Crystal record: Zn4TeSe3 (P-43m)

This crystal was built from ZnTe (F-43m) by replacing 75% of the Te by Se in an ordered pattern.

Method
The geometry is from PBEsol (our DFT code, 420 eV cutoff) under symmetry constraints. Single-point runs followed with LDA (VASP). Values from the machine-learned potential SevenNet-0 follow a separate relaxation.

Computing times, on virtual CPUs of a shared Intel Xeon (Granite Rapids) server
Method | k-points | One run
PBEsol (our DFT code) | 4×4×4 | 24 s on 1 CPU
LDA (VASP) | 4×4×4 | not given
SevenNet-0 | n/a | under 1 s on 1 CPU
One run is the wall time to compute the 8-atom cell from scratch, at fixed geometry with those k-points, plus any analysis of its bands, orbitals and charges, which differs between methods.

Spin-orbit coupling is left out of the properties listed below, though the crystal holds Te.

Structure
The crystal is cubic (P-43m). Its primitive cell in POSCAR format:
Zn4TeSe3
1.0
-5.7448 0 0
0 0 -5.7448
0 -5.7448 0
Zn Se Te
4 3 1
Direct
0.491 0.509 0.491
0.491 0.991 0.009
0.009 0.509 0.009
0.009 0.991 0.491
0.25 0.25 0.25
0.25 0.75 0.75
0.75 0.75 0.25
0.75 0.25 0.75

Zn has 3 Se at 2.46 and 1 Te at 2.58 Å.

Properties
Property | PBEsol | SevenNet-0 | LDA
Band gap (eV) | 1.00 | n/a | 0.91
Formation energy (eV/atom) | −0.584 | −0.650 | n/a
Volume per atom (Å³) | 23.70 | 25.08 | n/a
Bulk modulus (GPa) | 61 | 54 | n/a
Harmonic-mean electron mass (m_e) | 0.088 | n/a | 0.080
Harmonic-mean hole mass (m_e) | 0.20 | n/a | 0.18
Shear modulus (GPa) | 27 | 18 | n/a

In PBEsol the gap is direct in this ordered cell; the valence edge is mainly Se p and Te p; the conduction edge is mainly Zn s and Se s.

Stability
At 0 K, PBEsol finds no imaginary vibration at the zone centre. Its PBEsol energy of mixing from ZnTe and ZnSe in the F-43m structure is +18 meV/atom.